Relaxed structures: Ta2NbRu3

Films of Ta2NbRu3 with (110) faces were cut to different thicknesses. Each has the bulk's composition, and bare surfaces. The in-plane lattice was held at the bulk's, and all atoms relaxed.

The (110) surface of Ta2NbRu3 (P4/mmm), 4.3 Å film, relaxed in PBEsol (VASP):
12
Lattice="10.1183 0 0 0 4.2986 0 0 0 15.1493" pbc="T T F"
Ta 3.403 0 6.487
Ta 6.715 0 6.487
Nb 0 0 6.623
Ru 1.854 2.149 6.644
Ru 5.059 2.149 6.621
Ru 8.264 2.149 6.644
Ru 1.854 0 8.506
Ru 5.059 0 8.528
Ru 8.264 0 8.506
Nb 0 2.149 8.526
Ta 3.403 2.149 8.663
Ta 6.715 2.149 8.663

The (110) surface of Ta2NbRu3 (P4/mmm), 6.4 Å film, relaxed in PBEsol (VASP):
18
Lattice="10.1183 0 0 0 4.2986 0 0 0 17.2985" pbc="T T F"
Ta 3.406 0 6.385
Ta 6.713 0 6.385
Ru 1.84 2.149 6.632
Ru 5.059 2.149 6.588
Ru 8.278 2.149 6.632
Nb 0 0 6.804
Ru 2.009 0 8.649
Ru 5.059 0 8.649
Ru 8.11 0 8.649
Nb 0 2.149 8.649
Ta 3.442 2.149 8.649
Ta 6.677 2.149 8.649
Nb 0 0 10.495
Ru 1.84 2.149 10.667
Ru 5.059 2.149 10.711
Ru 8.278 2.149 10.667
Ta 3.406 0 10.914
Ta 6.713 0 10.914

The (110) surface of Ta2NbRu3 (P4/mmm), 8.6 Å film, relaxed in PBEsol (VASP):
24
Lattice="10.1183 0 0 0 4.2986 0 0 0 19.4478" pbc="T T F"
Ta 3.378 0 6.351
Ta 6.74 0 6.351
Ru 5.059 2.149 6.538
Ru 1.791 2.149 6.652
Ru 8.327 2.149 6.652
Nb 0 0 6.928
Ru 5.059 0 8.594
Ta 3.445 2.149 8.566
Ta 6.673 2.149 8.566
Ru 2.015 0 8.661
Ru 8.103 0 8.661
Nb 0 2.149 8.834
Nb 0 0 10.613
Ru 2.015 2.149 10.786
Ru 8.103 2.149 10.786
Ta 3.445 0 10.882
Ta 6.673 0 10.882
Ru 5.059 2.149 10.854
Nb 0 2.149 12.52
Ru 1.791 0 12.796
Ru 8.327 0 12.796
Ru 5.059 0 12.91
Ta 3.378 2.149 13.097
Ta 6.74 2.149 13.097
